Relaxed structures: Sn2VMo2Se10

In Sn2VMo2Se10, every Sn atom was replaced by Pd, Pt or Pb. Each began in the structure of Sn2VMo2Se10, and the atoms and the lattice relaxed within its symmetry.

Pb2VMo2Se10 (P-3m1), held on the lattice of Sn2VMo2Se10, spin-polarized, relaxed in rVV10:
{"group": "P-3m1", "cell": {"a": 3.654, "c": 30.526}, "sites": [["Mo", "2c", 0, 0, 0.1887], ["Pb", "2c", 0, 0, 0.3902], ["Se", "2d", "1/3", "2/3", 0.0477], ["Se", "2d", "1/3", "2/3", 0.24], ["Se", "2d", "1/3", "2/3", 0.4674], ["Se", "2d", "1/3", "2/3", 0.6719], ["Se", "2d", "1/3", "2/3", 0.8626], ["V", "1a", 0, 0, 0]]}
